Relaxed structures: GaAlSbBi

Biaxial strain was applied to GaAlSbBi in the (0001) plane. Positive strain is tensile. Indices refer to the conventional cell of the ordered crystal (P3m1). The atoms and the rest of the lattice relaxed, so that the only stress is the imposed one.

GaAlSbBi (P3m1), relaxed in PBE (VASP):
{"group": "P3m1", "cell": {"a": 4.46, "c": 7.355}, "sites": [["Al", "1a", 0, 0, 0.5058], ["Bi", "1c", "2/3", "1/3", 0.3739], ["Ga", "1c", "2/3", "1/3", 0.995], ["Sb", "1a", 0, 0, 0.8751]]}

GaAlSbBi (P3m1), -1.5% biaxial strain in the (0001) plane, relaxed in PBE (VASP):
{"group": "P3m1", "cell": {"a": 4.394, "c": 7.401}, "sites": [["Al", "1a", 0, 0, 0.5075], ["Bi", "1c", "2/3", "1/3", 0.372], ["Ga", "1c", "2/3", "1/3", 0.9964], ["Sb", "1a", 0, 0, 0.874]]}

GaAlSbBi (P3m1), -0.75% biaxial strain in the (0001) plane, relaxed in PBE (VASP):
{"group": "P3m1", "cell": {"a": 4.427, "c": 7.378}, "sites": [["Al", "1a", 0, 0, 0.5066], ["Bi", "1c", "2/3", "1/3", 0.3729], ["Ga", "1c", "2/3", "1/3", 0.9957], ["Sb", "1a", 0, 0, 0.8745]]}

GaAlSbBi (P3m1), +0.75% biaxial strain in the (0001) plane, relaxed in PBE (VASP):
{"group": "P3m1", "cell": {"a": 4.494, "c": 7.334}, "sites": [["Al", "1a", 0, 0, 0.505], ["Bi", "1c", "2/3", "1/3", 0.3748], ["Ga", "1c", "2/3", "1/3", 0.9944], ["Sb", "1a", 0, 0, 0.8755]]}

GaAlSbBi (P3m1), +1.5% biaxial strain in the (0001) plane, relaxed in PBE (VASP):
{"group": "P3m1", "cell": {"a": 4.527, "c": 7.311}, "sites": [["Al", "1a", 0, 0, 0.5043], ["Bi", "1c", "2/3", "1/3", 0.3758], ["Ga", "1c", "2/3", "1/3", 0.9938], ["Sb", "1a", 0, 0, 0.876]]}

GaAlSbBi (P3m1), +1.5% biaxial strain in the (0001) plane, other dimensions held, relaxed in PBE (VASP):
{"group": "P3m1", "cell": {"a": 4.527, "c": 7.355}, "sites": [["Al", "1a", 0, 0, 0.5047], ["Bi", "1c", "2/3", "1/3", 0.3753], ["Ga", "1c", "2/3", "1/3", 0.9942], ["Sb", "1a", 0, 0, 0.8756]]}
